Computed properties of Sr3SnGe2F18 (R32)

This crystal was modelled from SrSnF6 (P312) by replacing 66.7% of the Sn by Ge in an ordered pattern.

The geometry is from HSE06 (VASP, 520 eV cutoff) under symmetry constraints. Single-point runs followed with LAK (VASP). Values from r2SCAN (VASP) and the machine-learned potential SevenNet-l3i5+D3(BJ) follow a separate relaxation.

Computing times, on virtual CPUs of a shared Intel Xeon server
Method | k-points | One run
HSE06 (VASP) | 2×2×2 | 5.9 min on 16 CPUs
r2SCAN (VASP) | 3×3×3 | 4.5 min on 6 CPUs
LAK (VASP) | 3×3×3 | 7.5 min on 4 CPUs
RS-DDH (VASP) | 2×2×2 | 3.7 min on 16 CPUs
SevenNet-l3i5+D3(BJ) | n/a | 1.3 s on 1 CPU
One run is the wall time to compute the 24-atom cell from scratch, at fixed geometry with those k-points, plus any analysis of its bands, orbitals and charges, which differs between methods. One run of RS-DDH (VASP) leaves out the run for its permittivity. Semilocal runs correct the energies, forces and stresses of HSE06 (VASP) for a coarse k-mesh, and a single run's time leaves them out.

The HSE06 k-mesh is coarse, which can put its gap about 0.05 eV off.

Property | Method and value
Band gap (eV) | HSE06 gives 8.29, r2SCAN gives 6.77, LAK gives 6.82
Formation energy (eV/atom) | HSE06 gives −3.202, r2SCAN gives −3.319, SevenNet-l3i5+D3(BJ) gives −3.131
Volume per atom (Å³) | HSE06 gives 16.08, r2SCAN gives 15.78, SevenNet-l3i5+D3(BJ) gives 16.08
Bulk modulus (GPa) | SevenNet-l3i5+D3(BJ) gives 37
Harmonic-mean electron mass (m_e) | r2SCAN gives 0.699

In HSE06 the gap is nearly direct in this ordered cell; the valence edge is mainly F p. The hybrid RS-DDH in the program VASP disagrees on the band gap, giving 11.50 eV.

At 0 K, SevenNet-l3i5+D3(BJ) finds no imaginary vibration at the zone centre.

data_Sr3SnGe2F18
_symmetry_space_group_name_H-M 'R32'
_symmetry_Int_Tables_number 155
_cell_length_a 9.387
_cell_length_b 9.387
_cell_length_c 15.172
_cell_angle_alpha 90
_cell_angle_beta 90
_cell_angle_gamma 120
loop_
_atom_site_label
_atom_site_fract_x
_atom_site_fract_y
_atom_site_fract_z
F1 0.1479 0.1689 0.2331
F2 0.1959 0.1074 0.4237
F3 0.1628 0.0231 0.0943
Sr1 0 0.7205 0
Ge1 0 0 0.1691
Sn1 0 0 0.5

Sr has 8 F at 2.41 to 2.85 Å; Sn has 6 F at 1.97 Å; Ge has 6 F at 1.78 to 1.83 Å.